Relaxed structures: BiSbTe3

One point defect at a time was put into BiSbTe3: Sb vacancy; Bi vacancy; Sb-on-Bi antisite. The perfect cell has 35 atoms. Its lattice was held, and the atoms relaxed.

A neutral Sb vacancy in BiSbTe3 (R3m), 35-atom cell, relaxed in PBE+D3(BJ) (VASP):
{"group": "R3", "cell": {"a": 11.456, "c": 30.045}, "sites": [["Bi", "3a", 0, 0, 0.8285], ["Bi", "9b", 0.0362, 0.235, 0.4928], ["Bi", "9b", 0.1405, 0.7129, 0.8288], ["Sb", "9b", 0.0547, 0.2432, 0.6943], ["Sb", "9b", 0.1386, 0.7154, 0.0272], ["Te", "3a", 0, 0, 0.2213], ["Te", "3a", 0, 0, 0.4272], ["Te", "3a", 0, 0, 0.6395], ["Te", "9b", 0.0449, 0.2387, 0.3055], ["Te", "9b", 0.0469, 0.2351, 0.0929], ["Te", "9b", 0.0478, 0.2379, 0.8878], ["Te", "9b", 0.1413, 0.7111, 0.2215], ["Te", "9b", 0.1422, 0.7135, 0.4268], ["Te", "9b", 0.1435, 0.7131, 0.6405]]}

A neutral Bi vacancy in BiSbTe3 (R3m), 35-atom cell, spin-polarized, relaxed in PBE+D3(BJ) (VASP):
{"group": "R3", "cell": {"a": 11.456, "c": 30.045}, "sites": [["Bi", "9b", 0.0512, 0.2449, 0.3536], ["Bi", "9b", 0.144, 0.7223, 0.6864], ["Sb", "3a", 0, 0, 0.8861], ["Sb", "9b", 0.047, 0.2404, 0.5514], ["Sb", "9b", 0.1318, 0.7, 0.8871], ["Te", "3a", 0, 0, 0.0771], ["Te", "3a", 0, 0, 0.2833], ["Te", "3a", 0, 0, 0.496], ["Te", "9b", 0.0412, 0.2368, 0.1614], ["Te", "9b", 0.0447, 0.2299, 0.7439], ["Te", "9b", 0.0511, 0.2398, 0.9497], ["Te", "9b", 0.1417, 0.7144, 0.078], ["Te", "9b", 0.1422, 0.7139, 0.4963], ["Te", "9b", 0.1468, 0.7133, 0.2831]]}

A neutral Sb-on-Bi antisite in BiSbTe3 (R3m), 35-atom cell, relaxed in PBE+D3(BJ) (VASP):
{"group": "R3", "cell": {"a": 11.456, "c": 30.045}, "sites": [["Bi", "9b", 0.0496, 0.2392, 0.3518], ["Bi", "9b", 0.1424, 0.7145, 0.685], ["Sb", "3a", 0, 0, 0.6849], ["Sb", "3a", 0, 0, 0.886], ["Sb", "9b", 0.0474, 0.2382, 0.5525], ["Sb", "9b", 0.1407, 0.712, 0.8862], ["Te", "3a", 0, 0, 0.0775], ["Te", "3a", 0, 0, 0.2838], ["Te", "3a", 0, 0, 0.4965], ["Te", "9b", 0.0451, 0.2374, 0.1631], ["Te", "9b", 0.0462, 0.2314, 0.7431], ["Te", "9b", 0.0485, 0.2387, 0.9503], ["Te", "9b", 0.1427, 0.7145, 0.4967], ["Te", "9b", 0.1436, 0.7157, 0.0776], ["Te", "9b", 0.1448, 0.7136, 0.2842]]}
